Relaxed structures: LiZnP

Hydrostatic pressure was applied to LiZnP. The atoms and the lattice relaxed at each pressure.

LiZnP (F-43m), at 3 GPa, relaxed in PBEsol (VASP):
{"group": "F-43m", "cell": {"a": 5.601}, "sites": [["Li", "4d", 0.25, 0.25, 0.75], ["P", "4a", 0, 0, 0], ["Zn", "4c", 0.25, 0.25, 0.25]]}

LiZnP (F-43m), at 3 GPa, relaxed in LDA (Quantum ESPRESSO):
{"group": "F-43m", "cell": {"a": 5.534}, "sites": [["Li", "4d", 0.25, 0.25, 0.75], ["P", "4a", 0, 0, 0], ["Zn", "4c", 0.25, 0.25, 0.25]]}

LiZnP (F-43m), at 6 GPa, relaxed in PBEsol (VASP):
{"group": "F-43m", "cell": {"a": 5.538}, "sites": [["Li", "4d", 0.25, 0.25, 0.75], ["P", "4a", 0, 0, 0], ["Zn", "4c", 0.25, 0.25, 0.25]]}

LiZnP (F-43m), at 6 GPa, relaxed in LDA (Quantum ESPRESSO):
{"group": "F-43m", "cell": {"a": 5.479}, "sites": [["Li", "4d", 0.25, 0.25, 0.75], ["P", "4a", 0, 0, 0], ["Zn", "4c", 0.25, 0.25, 0.25]]}

LiZnP (F-43m), at 12 GPa, relaxed in LDA (Quantum ESPRESSO):
{"group": "F-43m", "cell": {"a": 5.38}, "sites": [["Li", "4d", 0.25, 0.25, 0.75], ["P", "4a", 0, 0, 0], ["Zn", "4c", 0.25, 0.25, 0.25]]}
